Relaxed structures: V3Mo

In V3Mo, every V atom was replaced by Nb, Ta or W. Each began in the structure of V3Mo, and the atoms and the lattice relaxed within its symmetry.

Nb3Mo (Cmcm), relaxed in PBEsol:
{"group": "Cmcm", "cell": {"a": 6.477, "b": 9.078, "c": 4.581}, "sites": [["Mo", "4c", 0, 0.3749, 0.25], ["Nb", "4c", 0, 0.1244, 0.75], ["Nb", "8g", 0.2459, 0.3749, 0.75]]}

Ta3Mo (Cmcm), relaxed in r2SCAN:
{"group": "Cmcm", "cell": {"a": 6.545, "b": 9.2, "c": 4.612}, "sites": [["Mo", "4c", 0, 0.3723, 0.25], ["Ta", "4c", 0, 0.1183, 0.75], ["Ta", "8g", 0.2422, 0.3748, 0.75]]}

Ta3Mo (Cmcm), relaxed in PBEsol:
{"group": "Cmcm", "cell": {"a": 6.488, "b": 9.143, "c": 4.584}, "sites": [["Mo", "4c", 0, 0.3728, 0.25], ["Ta", "4c", 0, 0.12, 0.75], ["Ta", "8g", 0.2432, 0.3749, 0.75]]}

W3Mo (Cmcm), relaxed in r2SCAN:
{"group": "Cmcm", "cell": {"a": 6.331, "b": 8.957, "c": 4.47}, "sites": [["Mo", "4c", 0, 0.3746, 0.25], ["W", "4c", 0, 0.1246, 0.75], ["W", "8g", 0.2496, 0.375, 0.75]]}

Ta3Mo (Cmcm), held on the lattice of V3Mo, relaxed in r2SCAN:
{"group": "Cmcm", "cell": {"a": 6.047, "b": 8.474, "c": 4.307}, "sites": [["Mo", "4c", 0, 0.374, 0.25], ["Ta", "4c", 0, 0.1231, 0.75], ["Ta", "8g", 0.246, 0.3749, 0.75]]}

Ta3Mo (Cmcm), held on the lattice of V3Mo, relaxed in PBEsol:
{"group": "Cmcm", "cell": {"a": 5.997, "b": 8.405, "c": 4.281}, "sites": [["Mo", "4c", 0, 0.3745, 0.25], ["Ta", "4c", 0, 0.1239, 0.75], ["Ta", "8g", 0.2465, 0.3749, 0.75]]}
